Relaxed structures from a DFT study of Fe on Al's site in MgAl2O4 (Fd-3m)

They can include metastable forms and reference structures, such as a clean host or a free molecule. Learned potentials proposed many of the starting structures, and made any amorphous part.

A periodic cell (Al23FeMg12O48, charge -1, atomic moments summing to 3.9 μB), relaxed in r2SCAN:
84
Lattice="-8.0847 -4.0424 4.0424 -4.0424 4.0424 8.0847 -4.0424 8.0847 -4.0424" pbc="T T T"
Al -4.012 6.091 -1.998
Al -6.061 8.083 -2.013
O -5.948 6.177 -1.913
O -9.954 3.961 -0.126
O -4.163 6.203 -0.074
O -5.976 7.973 -0.105
Al -2.019 2.023 -0.002
Al -8.057 4.042 -0.026
Al -6.061 6.064 0
O -3.933 1.907 0.112
O -6.147 4.154 0.104
O -7.96 5.924 0.074
Mg -7.088 1.012 1.011
Mg -11.139 5.005 0.987
Mg -7.081 9.095 1.018
O -3.935 0.108 1.915
O -2.133 1.913 1.915
O -7.958 4.125 1.871
O -6.175 5.95 1.913
Al -10.095 0.028 2.034
O -10.171 1.953 1.953
Al -4.04 2.021 2.021
Al -6.062 4.044 2.013
Al -8.111 6.036 1.997
O -8.244 7.901 1.965
Al -10.113 8.057 2.008
O -5.947 2.13 2.128
O -4.146 3.935 2.127
O -10.037 6.131 2.089
O -8.171 -0.115 2.153
O -12.25 3.96 2.171
Mg -5.05 -1.012 3.049
Mg -5.061 7.076 3.039
Mg -9.069 3.08 3.055
O -8.198 -1.931 3.926
O -4.148 2.135 3.93
O -5.946 3.932 3.931
O -8.264 5.977 3.858
O -10.144 7.905 3.883
O -9.971 -0.116 3.957
Al -8.083 0 4.042
Al -6.062 2.019 4.044
Al -4.038 4.043 4.039
Al -10.126 6.034 4.013
Fe -8.083 8.085 4.042
O -6.195 0.116 4.128
Al -12.15 4.043 4.067
O -7.967 1.931 4.158
O -10.253 4.124 4.168
O -12.049 5.926 4.165
O -6.022 8.265 4.201
O -7.902 10.193 4.226
Mg -11.115 1.013 5.036
Mg -7.082 5.056 5.044
Mg -11.105 9.094 5.045
O -7.994 0.115 5.932
O -3.929 4.153 5.947
O -10.211 5.95 5.949
O -6.168 1.908 5.957
O -12.021 4.155 5.978
Al -8.08 2.019 6.063
Al -10.111 4.043 6.063
Al -12.125 6.064 6.063
O -12.229 7.973 6.148
Al -14.138 8.084 6.063
O -7.921 8.268 6.12
O -9.997 2.129 6.178
O -8.194 3.931 6.18
O -14.039 6.177 6.177
O -5.955 6.177 6.17
Mg -9.077 -1.013 7.074
Mg -5.041 3.028 7.083
Mg -9.085 7.075 7.066
O -8.195 2.134 7.977
O -9.997 3.934 7.979
O -12.201 6.201 7.962
Al -10.104 2.021 8.085
Al -8.085 4.042 8.088
Al -14.124 6.094 8.113
O -10.21 0.108 8.19
O -12.014 1.909 8.191
O -6.177 4.153 8.196
O -10.21 1.914 9.992
Al -12.127 2.024 10.106

A periodic cell (Al23FeMg12O48, charge +1, atomic moments summing to 2 μB), relaxed in r2SCAN:
84
Lattice="-8.0847 -4.0424 4.0424 -4.0424 4.0424 8.0847 -4.0424 8.0847 -4.0424" pbc="T T T"
Al -4.039 6.091 -2.005
O -5.94 6.174 -1.913
O -10 3.936 -0.104
O -4.146 6.165 -0.112
O -5.946 7.974 -0.111
Al -2.021 2.021 0.002
Al -8.083 4.043 0
Al -6.061 6.064 0
O -3.929 1.914 0.107
O -6.177 4.154 0.11
O -7.976 5.962 0.111
Mg -7.059 1.008 1.011
Mg -11.115 5.072 1.01
Mg -7.052 9.116 0.995
O -3.927 0.109 1.909
O -10.222 1.893 1.903
O -2.129 1.913 1.91
O -7.979 4.148 1.917
O -6.183 5.953 1.913
Al -10.089 -0.005 2.036
Al -2.022 0.008 2.017
Al -4.04 2.02 2.02
Al -6.059 4.035 2.024
Al -8.084 6.036 2.004
O -8.199 -0.103 2.12
O -5.95 2.13 2.133
O -12.229 3.937 2.125
O -4.154 3.932 2.134
O -9.985 6.192 2.14
O -8.17 7.975 2.151
Mg -5.052 -1.008 3.019
Mg -9.093 3.012 3.032
Mg -5.035 7.054 3.011
O -8.195 -1.901 3.93
O -10.005 -0.104 3.926
O -4.152 2.13 3.934
O -5.955 3.93 3.934
O -8.19 6.172 3.934
Al -8.083 -0.001 4.041
Al -6.06 2.021 4.041
Al -12.125 4.042 4.043
Al -4.041 4.043 4.044
Al -10.12 6.036 4.041
O -9.974 7.975 3.955
Fe -8.082 8.086 4.042
O -10.208 4.148 4.146
O -12.014 5.961 4.148
O -6.191 8.194 4.129
O -7.976 9.998 4.15
O -6.161 0.104 4.159
O -7.97 1.9 4.155
Mg -11.114 1.008 5.066
Mg -7.054 5.041 5.071
Mg -11.131 9.116 5.073
O -12.015 4.154 5.948
O -10.211 5.953 5.942
O -7.995 8.194 5.934
Al -6.076 0.005 6.048
O -7.966 0.104 5.963
O -6.167 1.897 5.958
O -3.932 4.154 5.957
Al -8.084 2.021 6.066
Al -10.101 4.034 6.066
Al -12.125 6.063 6.063
O -9.992 2.129 6.174
O -8.191 3.931 6.17
O -14.038 6.175 6.185
O -5.957 6.187 6.169
O -12.235 7.973 6.179
Mg -9.105 -1.007 7.073
Mg -5.069 3.044 7.056
Mg -9.114 7.054 7.09
O -8.191 2.13 7.973
O -9.991 3.932 7.971
O -12.237 6.166 7.978
Al -10.104 2.021 8.084
Al -8.081 4.043 8.084
Al -14.131 6.09 8.085
O -10.216 0.109 8.198
O -12.018 1.914 8.196
O -6.168 4.154 8.192
O -10.216 1.913 9.995
Al -10.107 0.008 10.103
Al -12.124 2.022 10.104

A periodic cell (Al23FeMg12O48, charge +1, atomic moments summing to 3.9 μB), relaxed in r2SCAN:
84
Lattice="-8.0847 -4.0424 4.0424 -4.0424 4.0424 8.0847 -4.0424 8.0847 -4.0424" pbc="T T T"
Al -4.038 6.129 -2.019
O -5.939 6.182 -1.917
O -9.979 3.964 -0.11
O -4.151 6.164 -0.119
O -5.953 7.974 -0.102
Al -2.024 2.024 0.002
Al -8.075 4.042 -0.008
Al -6.061 6.064 -0.001
O -3.931 1.917 0.106
O -6.17 4.153 0.102
O -7.971 5.963 0.118
Mg -7.06 1.012 1.006
Mg -11.123 5.07 1.002
Mg -7.051 9.119 1
O -3.927 0.111 1.91
O -10.216 1.894 1.909
O -2.133 1.916 1.911
O -7.973 4.121 1.896
O -6.184 5.945 1.915
Al -2.024 0.014 2.02
Al -4.04 2.021 2.021
Al -6.056 4.028 2.022
Al -8.085 5.998 2.019
O -8.195 -0.101 2.119
Al -10.075 0.008 2.051
O -5.948 2.125 2.131
O -4.153 3.932 2.132
O -12.234 3.964 2.146
O -9.991 6.191 2.134
O -8.18 7.972 2.156
Mg -5.046 -1.013 3.019
Mg -9.085 3.016 3.04
Mg -5.041 7.051 3.01
O -8.2 -1.897 3.925
O -10.005 -0.102 3.93
O -4.15 2.125 3.936
O -5.948 3.922 3.936
O -8.214 6.059 3.91
O -9.966 7.973 3.946
Al -8.082 0 4.042
Al -6.056 2.019 4.041
Al -12.133 4.042 4.05
Al -4.039 4.042 4.041
Al -10.105 5.997 4.039
Fe -8.082 8.085 4.042
O -6.199 8.197 4.138
O -6.159 0.101 4.153
O -7.966 1.898 4.159
O -10.229 4.12 4.152
O -12.006 5.963 4.154
O -7.952 10.111 4.174
Mg -11.118 1.012 5.065
Mg -7.056 5.024 5.069
Mg -11.125 9.118 5.074
O -3.934 4.163 5.95
O -10.209 5.945 5.941
O -7.986 8.198 5.929
Al -6.091 -0.008 6.033
O -7.971 0.102 5.965
O -6.16 1.889 5.965
O -12.023 4.153 5.955
Al -8.084 2.019 6.069
Al -10.103 4.028 6.069
Al -12.125 6.064 6.063
O -9.994 2.125 6.177
O -8.189 3.922 6.177
O -14.041 6.182 6.186
O -5.963 6.197 6.162
O -12.227 7.974 6.172
Mg -9.105 -1.012 7.078
Mg -5.067 3.061 7.058
Mg -9.114 7.051 7.084
O -8.188 2.125 7.975
O -9.993 3.932 7.972
O -12.244 6.163 7.973
Al -10.104 2.021 8.084
Al -8.084 4.042 8.086
Al -14.145 6.129 8.087
O -10.215 0.111 8.198
O -12.019 1.917 8.194
O -6.175 4.163 8.191
O -10.214 1.917 9.991
Al -10.105 0.014 10.1
Al -12.124 2.024 10.1

A periodic cell (Al23FeMg12O48, charge +3, atomic moments summing to 2 μB), relaxed in r2SCAN:
84
Lattice="-8.0847 -4.0424 4.0424 -4.0424 4.0424 8.0847 -4.0424 8.0847 -4.0424" pbc="T T T"
Al -4.049 6.094 -1.99
Al -6.053 8.094 -2.017
O -5.933 6.173 -1.917
O -10.006 3.93 -0.095
O -4.143 6.159 -0.113
O -5.941 7.97 -0.113
Al -2.02 2.022 0.007
Al -8.082 4.042 0
Al -6.062 6.064 0
O -3.929 1.911 0.102
O -6.182 4.157 0.112
O -7.98 5.968 0.113
Mg -7.057 1.005 1.004
Mg -11.103 5.083 1.022
Mg -7.036 9.12 0.986
O -3.918 0.118 1.903
O -10.245 1.871 1.88
O -2.126 1.916 1.915
O -7.988 4.155 1.923
O -6.19 5.954 1.916
Al -10.083 -0.014 2.042
Al -4.04 2.021 2.021
Al -6.07 4.033 2.017
Al -8.073 6.033 1.99
O -8.202 -0.11 2.118
O -5.955 2.127 2.127
O -12.22 3.93 2.119
O -4.163 3.924 2.139
O -9.963 6.214 2.162
O -8.168 8 2.183
Mg -5.045 -1.005 3.017
Mg -9.105 3.001 3.02
Mg -5.027 7.049 2.995
O -8.189 -1.894 3.936
O -10.007 -0.11 3.923
O -4.152 2.131 3.94
O -5.957 3.922 3.932
Al -8.083 0 4.042
Al -6.061 2.021 4.034
Al -12.125 4.042 4.042
Al -4.043 4.042 4.045
O -8.174 6.226 3.951
O -9.941 7.999 3.957
Fe -8.083 8.085 4.042
O -7.976 1.895 4.148
O -10.202 4.155 4.137
O -12.012 5.968 4.145
Al -10.135 6.033 4.051
O -6.224 8.17 4.127
O -7.992 9.943 4.133
O -6.158 0.11 4.161
Mg -11.12 1.005 5.068
Mg -7.053 5.036 5.072
Mg -11.138 9.12 5.089
O -12.012 4.157 5.943
O -10.208 5.954 5.935
O -7.998 8.17 5.901
Al -6.083 0.014 6.042
O -7.964 0.111 5.966
O -6.164 1.899 5.961
O -3.93 4.163 5.96
Al -8.09 2.021 6.064
Al -10.108 4.033 6.054
Al -12.125 6.064 6.063
Al -14.142 8.094 6.072
O -9.997 2.127 6.17
O -8.193 3.922 6.167
O -14.042 6.173 6.192
O -5.959 6.186 6.166
O -12.238 7.97 6.184
Mg -9.108 -1.005 7.08
Mg -5.07 3.049 7.055
Mg -9.129 7.049 7.098
O -8.184 2.131 7.973
O -9.986 3.924 7.962
O -12.238 6.159 7.981
Al -10.104 2.021 8.085
Al -8.08 4.042 8.082
Al -14.115 6.094 8.075
O -10.222 0.118 8.207
O -12.023 1.911 8.196
O -6.165 4.163 8.195
O -10.21 1.916 9.999
Al -12.117 2.022 10.105

A periodic cell (Al23FeMg12O48, charge -3, atomic moments summing to 2.4 μB), relaxed in r2SCAN:
84
Lattice="-8.0847 -4.0424 4.0424 -4.0424 4.0424 8.0847 -4.0424 8.0847 -4.0424" pbc="T T T"
Al -4.009 6.124 -1.952
Al -6.077 8.1 -1.963
O -5.965 6.236 -1.828
O -9.857 4.013 -0.168
Al -8.003 4.061 -0.061
Al -2.028 2.002 -0.017
Al -6.071 6.101 0.041
O -4.179 6.228 -0.021
O -6.017 8.02 -0.013
O -3.942 1.899 0.103
O -6.102 4.163 0.102
O -7.93 5.907 0.068
Mg -11.198 4.864 0.927
Mg -7.102 1.003 1.013
Mg -7.171 9.125 1.193
O -7.923 4.101 1.841
O -8.352 7.781 1.828
O -3.948 0.109 1.92
O -2.146 1.918 1.917
O -6.177 5.943 1.933
O -10.11 1.964 2.011
Al -4.044 2.014 2.023
Al -6.051 4.05 2
O -10.091 6.002 2.031
Al -8.152 6.003 2.009
O -8.188 -0.145 2.132
O -5.948 2.126 2.113
O -4.138 3.924 2.127
O -12.295 4.015 2.267
Mg -5.038 -1.034 3.077
Mg -9.066 3.15 3.058
Mg -5.11 7.097 3.071
O -8.296 5.894 3.833
O -10.301 7.768 3.768
Fe -8.364 8.63 3.828
O -8.216 -1.959 3.91
O -9.991 -0.145 3.939
O -4.163 2.122 3.926
O -5.952 3.93 3.909
Al -8.119 -0.009 4.007
Al -6.097 2.012 4.015
Al -10.119 5.994 3.974
O -6.248 0.104 4.076
O -8.02 1.924 4.105
Al -4.043 4.021 4.051
Al -12.188 4.06 4.124
O -10.286 4.097 4.203
O -12.063 5.906 4.198
O -5.996 8.327 4.208
O -7.739 10.527 4.381
Mg -11.115 1.003 5.02
Mg -7.1 5.05 5.027
Mg -10.92 9.129 4.954
O -8.048 0.104 5.878
O -6.27 1.936 5.851
O -3.933 4.139 5.949
O -10.194 5.942 5.949
Al -6.11 -0.071 6.01
Al -8.109 2.01 6.031
O -12.025 4.162 6.026
Al -6.094 8.136 6.032
Al -10.127 4.047 6.077
Al -12.089 6.097 6.057
O -5.979 6.17 6.148
O -12.142 8.012 6.107
Al -14.093 8.096 6.052
O -7.914 8.331 6.144
O -10.014 2.124 6.179
O -8.218 3.928 6.176
O -13.969 6.226 6.172
Mg -9.059 7.098 7.017
Mg -9.048 -1.031 7.088
Mg -5.047 2.866 7.094
O -12.148 6.225 7.949
O -8.202 2.121 7.964
O -9.998 3.922 7.989
Al -10.102 2.011 8.084
Al -8.075 4.021 8.086
Al -14.075 6.12 8.126
O -10.209 0.105 8.182
O -12.024 1.896 8.187
O -6.18 4.145 8.196
O -10.211 1.915 9.981
Al -12.145 2 10.1

A periodic cell (Al23FeMg12O48, charge -2, atomic moments summing to 3 μB), relaxed in r2SCAN:
84
Lattice="-8.0847 -4.0424 4.0424 -4.0424 4.0424 8.0847 -4.0424 8.0847 -4.0424" pbc="T T T"
Al -3.997 6.092 -1.999
Al -6.065 8.082 -2.001
O -5.949 6.184 -1.906
O -9.932 3.971 -0.144
O -4.175 6.216 -0.059
O -5.994 7.977 -0.089
Al -2.014 2.023 -0.003
Al -8.045 4.043 -0.038
Al -6.061 6.064 0
O -3.932 1.908 0.108
O -6.13 4.15 0.088
O -7.948 5.911 0.058
Mg -7.105 1.016 1.008
Mg -11.154 4.957 0.971
Mg -7.102 9.084 1.065
O -7.939 4.114 1.849
O -3.941 0.11 1.917
O -2.136 1.913 1.916
O -6.174 5.943 1.906
O -8.308 7.865 1.879
Al -10.075 0.067 2.049
O -10.144 2.005 1.981
Al -4.04 2.021 2.021
Al -6.058 4.045 2
Al -8.125 6.035 1.998
Al -10.133 8.017 1.993
O -5.945 2.129 2.126
O -4.14 3.933 2.125
O -10.064 6.08 2.061
O -8.149 -0.123 2.173
O -12.269 3.971 2.193
Mg -5.049 -1.015 3.064
Mg -9.053 3.128 3.071
Mg -5.105 7.086 3.061
O -8.297 5.889 3.828
O -10.249 7.864 3.817
O -8.197 -1.945 3.928
O -4.149 2.135 3.934
O -5.942 3.934 3.927
O -9.952 -0.123 3.975
Al -8.083 0 4.042
Al -6.066 2.019 4.045
Al -4.036 4.042 4.038
Al -10.127 6.035 4
Fe -8.083 8.085 4.042
O -6.213 0.123 4.109
Al -12.163 4.042 4.08
O -7.968 1.945 4.156
O -10.276 4.113 4.186
O -12.068 5.91 4.177
O -5.917 8.305 4.267
O -7.868 10.281 4.256
Mg -11.117 1.015 5.021
Mg -7.087 5.072 5.038
Mg -11.061 9.084 5.023
O -8.017 0.123 5.911
O -3.925 4.151 5.944
O -6.171 1.9 5.954
O -12.036 4.15 5.995
O -10.219 5.943 5.951
Al -8.08 2.019 6.059
Al -10.124 4.045 6.067
Al -12.125 6.064 6.063
O -12.214 7.977 6.132
Al -14.126 8.082 6.06
O -9.999 2.129 6.18
O -8.198 3.934 6.183
O -14.031 6.184 6.176
O -5.952 6.184 6.172
O -7.857 8.304 6.205
Mg -9.063 7.086 7.02
Mg -9.061 -1.015 7.076
Mg -5.036 3.012 7.089
O -12.183 6.217 7.949
O -8.191 2.135 7.976
O -10 3.933 7.985
Al -10.104 2.021 8.084
Al -8.087 4.042 8.089
Al -14.123 6.092 8.127
O -10.207 0.11 8.185
O -12.017 1.908 8.193
O -6.181 4.151 8.2
O -10.209 1.913 9.989
Al -12.128 2.023 10.11

A periodic cell (Al23FeMg12O48, atomic moments summing to 1 μB), relaxed in r2SCAN:
84
Lattice="-8.0847 -4.0424 4.0424 -4.0424 4.0424 8.0847 -4.0424 8.0847 -4.0424" pbc="T T T"
Al -4.03 6.071 -2.014
O -5.944 6.178 -1.914
O -9.988 3.938 -0.112
O -4.149 6.178 -0.103
O -5.952 7.978 -0.109
Al -2.017 2.026 -0.001
Al -8.077 4.045 -0.004
Al -6.059 6.066 -0.001
O -3.928 1.914 0.108
O -6.166 4.154 0.107
O -7.969 5.954 0.101
Mg -7.067 1.013 1.01
Mg -11.116 5.05 1.005
Mg -7.067 9.101 1.012
O -3.928 0.112 1.91
O -10.201 1.919 1.921
O -2.128 1.913 1.91
O -7.968 4.153 1.907
O -6.173 5.954 1.911
Al -10.093 0.007 2.029
Al -2.017 0.003 2.022
Al -4.038 2.024 2.02
Al -6.058 4.044 2.019
Al -8.087 6.062 2.012
O -8.184 -0.107 2.132
O -5.948 2.134 2.13
O -12.234 3.938 2.134
O -4.148 3.936 2.131
O -10 6.171 2.12
O -8.211 7.963 2.091
Mg -5.049 -1.008 3.028
Mg -9.086 3.04 3.036
Mg -5.05 7.073 3.027
O -8.191 -1.91 3.931
O -9.989 -0.106 3.938
O -4.148 2.133 3.933
O -5.949 3.934 3.932
O -8.202 6.135 3.917
O -10.03 7.965 3.912
Al -8.08 0.002 4.041
Al -6.059 2.022 4.041
Al -12.125 4.045 4.044
Al -4.037 4.044 4.041
Al -10.109 6.062 4.032
Fe -8.078 8.087 4.042
O -6.171 0.112 4.145
O -7.969 1.914 4.152
O -10.214 4.153 4.153
O -12.019 5.955 4.152
O -6.128 8.211 4.171
O -7.958 10.041 4.166
Mg -11.111 1.013 5.055
Mg -7.062 5.054 5.059
Mg -11.109 9.102 5.055
O -10.21 5.956 5.947
O -7.977 0.112 5.95
O -6.17 1.911 5.952
O -12.014 4.154 5.955
O -3.928 4.155 5.953
O -7.95 8.213 5.992
Al -6.068 -0.003 6.053
Al -8.081 2.022 6.063
Al -10.103 4.044 6.063
Al -12.122 6.066 6.062
Al -14.142 8.088 6.062
O -9.992 2.134 6.174
O -8.189 3.935 6.172
O -14.035 6.177 6.178
O -5.948 6.178 6.173
O -12.23 7.978 6.17
Mg -9.094 -1.008 7.072
Mg -5.056 3.036 7.066
Mg -9.093 7.074 7.071
O -8.189 2.134 7.974
O -9.991 3.935 7.974
O -12.225 6.178 7.972
Al -10.101 2.024 8.084
Al -8.08 4.045 8.084
Al -14.136 6.071 8.093
O -10.212 0.112 8.194
O -12.013 1.913 8.193
O -6.169 4.156 8.194
O -10.211 1.913 9.993
Al -12.122 2.025 10.105

A periodic cell (Al23FeMg12O48, atomic moments summing to 2.9 μB), relaxed in r2SCAN:
84
Lattice="-8.0847 -4.0424 4.0424 -4.0424 4.0424 8.0847 -4.0424 8.0847 -4.0424" pbc="T T T"
Al -4.032 6.102 -2.017
O -5.948 6.18 -1.913
O -9.971 3.96 -0.117
O -4.155 6.176 -0.104
O -5.962 7.975 -0.103
Al -2.024 2.026 -0.002
Al -8.07 4.043 -0.012
Al -6.061 6.064 0
O -3.934 1.914 0.108
O -6.161 4.152 0.103
O -7.968 5.952 0.103
Mg -7.07 1.013 1.009
Mg -11.126 5.042 0.998
Mg -7.069 9.1 1.018
O -3.931 0.111 1.911
O -10.2 1.926 1.925
O -2.133 1.914 1.911
O -7.965 4.126 1.889
O -6.175 5.947 1.913
Al -10.092 0.016 2.033
Al -2.021 0.005 2.023
Al -4.04 2.021 2.021
Al -6.059 4.037 2.019
Al -8.091 6.025 2.016
O -8.188 -0.106 2.132
O -5.947 2.128 2.131
O -4.149 3.932 2.131
O -10.007 6.159 2.117
O -8.211 7.946 2.094
O -12.242 3.959 2.154
Mg -5.05 -1.013 3.029
Mg -9.081 3.043 3.044
Mg -5.058 7.07 3.029
O -8.198 -1.911 3.927
O -9.992 -0.106 3.937
O -4.147 2.128 3.934
O -5.947 3.925 3.934
O -8.229 6.034 3.897
O -10.031 7.945 3.914
Al -8.082 0 4.042
Al -6.057 2.016 4.044
Al -4.039 4.042 4.041
Al -10.11 6.024 4.033
Fe -8.083 8.085 4.042
O -6.173 0.106 4.148
Al -12.138 4.042 4.055
O -7.967 1.911 4.158
O -10.237 4.125 4.159
O -12.023 5.951 4.156
O -6.135 8.224 4.17
O -7.936 10.135 4.187
Mg -11.116 1.013 5.055
Mg -7.065 5.036 5.06
Mg -11.107 9.1 5.055
O -3.932 4.16 5.949
O -10.212 5.947 5.949
O -7.977 0.106 5.952
O -6.167 1.903 5.958
O -12.022 4.152 5.964
O -7.954 8.223 5.99
Al -6.073 -0.016 6.052
Al -8.081 2.016 6.068
Al -10.107 4.037 6.066
Al -12.125 6.063 6.063
O -9.994 2.128 6.177
O -8.191 3.925 6.178
O -14.038 6.18 6.177
O -5.956 6.182 6.168
O -12.228 7.975 6.163
Mg -9.096 -1.013 7.074
Mg -5.058 3.049 7.067
Mg -9.096 7.069 7.067
O -8.19 2.128 7.978
O -9.994 3.932 7.975
O -12.228 6.177 7.97
Al -10.104 2.021 8.084
Al -8.084 4.042 8.086
Al -14.14 6.103 8.094
O -10.214 0.111 8.194
O -12.017 1.914 8.191
O -6.176 4.16 8.193
O -10.214 1.915 9.991
Al -10.101 0.006 10.104
Al -12.126 2.026 10.102

A periodic cell (Al23FeMg12O48, atomic moments summing to 4.8 μB), relaxed in r2SCAN:
84
Lattice="-8.0847 -4.0424 4.0424 -4.0424 4.0424 8.0847 -4.0424 8.0847 -4.0424" pbc="T T T"
Al -4.027 6.085 -1.998
Al -6.062 8.084 -2.02
O -5.943 6.172 -1.914
O -9.977 3.944 -0.113
O -4.155 6.185 -0.091
O -5.96 7.972 -0.109
Al -2.019 2.023 0.001
Al -8.071 4.043 -0.012
Al -6.062 6.064 0
O -3.929 1.909 0.112
O -6.163 4.155 0.108
O -7.968 5.943 0.091
Mg -7.075 1.01 1.012
Mg -11.125 5.035 0.999
Mg -7.067 9.104 1.003
O -3.93 0.108 1.912
O -10.198 1.924 1.927
O -2.131 1.91 1.913
O -7.97 4.141 1.895
O -6.18 5.955 1.914
Al -10.084 0.012 2.041
Al -4.04 2.021 2.021
Al -6.061 4.043 2.019
Al -8.096 6.042 1.997
O -8.222 7.946 2.043
O -8.181 -0.11 2.142
O -5.95 2.132 2.129
O -12.238 3.944 2.148
O -4.15 3.935 2.129
O -10.009 6.161 2.115
Mg -5.052 -1.01 3.034
Mg -9.082 3.049 3.043
Mg -5.043 7.065 3.027
O -8.194 -1.917 3.931
O -9.983 -0.11 3.943
O -4.151 2.133 3.931
O -5.95 3.931 3.933
O -8.223 6.087 3.902
O -10.081 7.946 3.903
Al -8.083 0 4.042
Al -6.062 2.02 4.041
Al -4.039 4.042 4.04
Al -10.128 6.042 4.029
Fe -8.083 8.085 4.042
O -6.183 0.11 4.141
Al -12.137 4.043 4.054
O -7.971 1.917 4.154
O -10.23 4.141 4.155
O -12.034 5.943 4.156
O -6.084 8.224 4.181
O -7.943 10.083 4.182
Mg -11.113 1.01 5.05
Mg -7.066 5.045 5.059
Mg -11.122 9.104 5.057
O -7.984 0.11 5.942
O -10.21 5.955 5.945
Al -6.082 -0.012 6.043
O -6.17 1.905 5.955
O -12.017 4.155 5.962
O -3.931 4.154 5.952
O -7.944 8.224 6.041
Al -8.084 2.02 6.063
Al -10.105 4.043 6.063
Al -12.125 6.063 6.063
Al -14.144 8.084 6.063
O -9.996 2.132 6.174
O -8.192 3.931 6.175
O -14.039 6.172 6.182
O -5.954 6.18 6.171
O -12.233 7.972 6.165
Mg -9.091 -1.01 7.072
Mg -5.057 3.04 7.067
Mg -9.097 7.065 7.082
O -8.194 2.133 7.974
O -9.995 3.935 7.974
O -12.216 6.185 7.97
Al -10.104 2.021 8.084
Al -8.085 4.042 8.086
Al -14.122 6.085 8.098
O -10.213 0.108 8.195
O -12.013 1.909 8.196
O -6.173 4.154 8.194
O -10.212 1.91 9.994
Al -12.124 2.023 10.107

A periodic cell (Al23FeMg12O48, charge +2, atomic moments summing to 2.9 μB), relaxed in r2SCAN:
84
Lattice="-8.0847 -4.0424 4.0424 -4.0424 4.0424 8.0847 -4.0424 8.0847 -4.0424" pbc="T T T"
Al -4.049 6.096 -1.99
O -5.933 6.168 -1.916
O -10.007 3.93 -0.096
O -4.142 6.159 -0.112
O -5.941 7.969 -0.113
Al -2.019 2.019 0.009
Al -8.083 4.042 0
Al -6.061 6.064 0
O -3.925 1.914 0.106
O -6.182 4.158 0.113
O -7.981 5.968 0.111
Mg -7.05 1.002 1.011
Mg -11.111 5.086 1.013
Mg -7.043 9.124 0.98
O -3.923 0.108 1.906
O -10.244 1.877 1.88
O -2.128 1.912 1.912
O -7.986 4.155 1.924
O -6.189 5.959 1.915
Al -2.023 0.012 2.014
Al -4.04 2.021 2.021
Al -6.057 4.03 2.028
Al -8.073 6.031 1.989
O -8.199 -0.102 2.117
Al -10.071 -0.014 2.054
O -5.953 2.13 2.13
O -12.221 3.93 2.118
O -4.157 3.934 2.136
O -9.963 6.208 2.162
O -8.169 7.997 2.182
Mg -5.052 -1.002 3.01
Mg -9.096 2.999 3.028
Mg -5.021 7.046 3.003
O -8.194 -1.895 3.931
O -10.008 -0.102 3.926
O -4.156 2.128 3.936
O -5.958 3.932 3.935
Al -8.083 0 4.042
Al -6.061 2.023 4.032
Al -12.125 4.042 4.042
Al -4.042 4.043 4.043
O -8.175 6.223 3.95
O -9.942 7.997 3.956
Fe -8.083 8.085 4.042
O -10.201 4.155 4.138
O -12.013 5.968 4.144
Al -10.136 6.031 4.051
O -6.223 8.173 4.128
O -7.991 9.947 4.134
O -6.158 0.102 4.158
O -7.971 1.896 4.154
Mg -11.113 1.003 5.075
Mg -7.044 5.034 5.081
Mg -11.145 9.124 5.082
O -12.012 4.158 5.943
O -10.21 5.959 5.935
O -7.996 8.173 5.902
Al -6.095 0.014 6.029
O -7.967 0.102 5.967
O -6.168 1.893 5.957
O -3.933 4.153 5.96
Al -8.092 2.023 6.064
Al -10.097 4.031 6.068
Al -12.125 6.063 6.063
O -9.995 2.13 6.172
O -8.19 3.932 6.166
O -14.041 6.168 6.191
O -5.955 6.192 6.17
O -12.238 7.969 6.184
Mg -5.079 3.051 7.046
Mg -9.115 -1.002 7.073
Mg -9.122 7.046 7.104
O -8.189 2.128 7.969
O -9.989 3.934 7.967
O -12.237 6.159 7.983
Al -10.104 2.021 8.085
Al -8.081 4.042 8.083
Al -14.114 6.095 8.075
O -10.219 0.108 8.202
O -12.019 1.914 8.2
O -6.164 4.153 8.192
O -10.213 1.912 9.997
Al -10.111 0.012 10.102
Al -12.116 2.019 10.105
